Orthorhombic Sc6NiZn5 from first principles

This crystal was built from Sc6FeZn5 (Immm) by replacing Fe by Ni.

Method
Structure relaxed by r2SCAN in the program VASP. Also run on that structure: SG4 (VASP). Relaxed separately: PBEsol (VASP) and the machine-learned potential PET-OMat-S.

Computing times, on virtual CPUs of a shared Intel Xeon server
Method | k-points | One run
r2SCAN (VASP) | 8×8×8 | not given
r2SCAN (GPAW) | 8×8×8 | 3.9 h on 8 CPUs
PBEsol (VASP) | 8×8×8 | not given
SG4 (VASP) | 8×8×8 | not given
PET-OMat-S | n/a | under 1 s on 1 CPU
One run is the wall time to compute the 12-atom cell from scratch, at fixed geometry with those k-points, plus any analysis of its bands, orbitals and charges, which differs between methods.

The properties listed below are for a state with no moment on Ni. SG4 is a GGA for solids, built on the semiclassical atom's expansion to fourth order. The density of states is a broadened average over interpolated bands, and can be 20% or more from the value at the Fermi level itself.

Properties
Method | Formation energy (eV/atom) | Volume per atom (Å³) | Bulk modulus (GPa) | Density of states within 0.4 eV of E_F (states/eV per atom)
r2SCAN | −0.427 | 18.00 | n/a | 0.67
PBEsol | −0.398 | 17.51 | n/a | 0.80
PET-OMat-S | −0.399 | 18.27 | 78 | n/a
SG4 | n/a | n/a | n/a | 0.80

It has no band gap in r2SCAN, and the states at the Fermi level are mainly Sc d.

Stability
At 0 K, PET-OMat-S finds no imaginary vibration in a supercell of 48 atoms.

Structure
The crystal is orthorhombic (Immm). Its primitive cell in extended XYZ format, in Å:
12
Lattice="0 -4.6697 0 -6.6163 0 0 3.3081 2.3349 -6.991" pbc="T T T"
Sc -1.579 0 0
Sc -5.037 0 0
Sc -5.005 -2.335 -2.264
Sc 1.697 0 -4.727
Sc -1.611 -2.335 -2.264
Sc -1.697 0 -4.727
Ni 0 -2.335 0
Zn -3.308 -2.335 0
Zn -3.308 -2.335 -4.567
Zn 0 0 -2.424
Zn -3.308 0 -2.337
Zn 0 -2.335 -4.654